Relaxed structures: Hf2TaNbC4

The Nb and Hf atoms of Hf2TaNbC4 were arranged in different patterns on the sites that they share. All patterns used one cell of 16 atoms with 6 of these sites, and the atoms and the lattice relaxed.

Hf2TaNbC4 (P4mm), relaxed in PBE (VASP):
{"group": "P4mm", "cell": {"a": 3.222, "c": 9.127}, "sites": [["C", "1a", 0, 0, 0.2548], ["C", "1a", 0, 0, 0.7436], ["C", "1b", 0.5, 0.5, 0.0033], ["C", "1b", 0.5, 0.5, 0.4971], ["Hf", "1a", 0, 0, 0.0031], ["Hf", "1b", 0.5, 0.5, 0.7496], ["Nb", "1b", 0.5, 0.5, 0.2503], ["Ta", "1a", 0, 0, 0.4983]]}
